Computed properties of Cs2ClBr (P4mm)

The starting structure is that of CsCl (Pm-3m), with 1/2 of the Cl replaced by Br in one ordered arrangement.

How was it computed?
Structure relaxed by PBE in the program GPAW. Also run on that structure: the hybrid PBE0@PBE (GPAW) and r2SCAN (Quantum ESPRESSO). Relaxed separately: the machine-learned potential PET-OMAD-S.

Computing times, on virtual CPUs of a shared server
Method | k-points | One run
PBE (GPAW) | 6×6×1 | 3.2 min on 2 CPUs
r2SCAN (Quantum ESPRESSO) | 6×6×1 | not given
PBE0@PBE (GPAW) | 3×3×1 | 54 s on 4 CPUs
PET-OMAD-S | n/a | under 1 s on 1 CPU
One run is the wall time to compute the 12-atom cell from scratch, at fixed geometry with those k-points, plus any analysis of its bands, orbitals and charges, which differs between methods.

The formation energy's elemental references include the Br2 molecule.

What does the calculation predict?
Property | Method and value
Band gap (eV) | PBE gives 4.41, PBE0@PBE gives 6.33, r2SCAN gives 5.02
Formation energy (eV/atom) | PBE gives −1.906, PET-OMAD-S gives −1.937
Volume per atom (Å³) | PBE gives 39.63, PET-OMAD-S gives 35.78
Bulk modulus (GPa) | PBE gives 14, PET-OMAD-S gives 17
Harmonic-mean electron mass (m_e) | PBE gives 0.341
Shear modulus (GPa) | PBE gives 7, PET-OMAD-S gives 10
Highest TO phonon at Γ (cm⁻¹) | PBE gives 135, PET-OMAD-S gives 140

In PBE the gap is nearly direct; the valence edge is mainly Br p; the conduction edge is mainly Cs s, Br s and Cl s.

What is known of its stability?
At 0 K, PBE finds no imaginary vibration at the zone centre.

Where are the atoms?
The crystal is tetragonal (P4mm). Its primitive cell in extended XYZ format, in Å:
12
Lattice="-4.2929 0 0 0 -4.2929 0 0 0 25.8032" pbc="T T T"
Cl -2.146 -2.146 10.794
Cl -2.146 -2.146 19.393
Cl -2.146 -2.146 23.569
Br -2.146 -2.146 2.066
Br -2.146 -2.146 6.494
Br -2.146 -2.146 15.093
Cs 0 0 25.648
Cs 0 0 4.28
Cs 0 0 8.715
Cs 0 0 12.872
Cs 0 0 17.315
Cs 0 0 21.481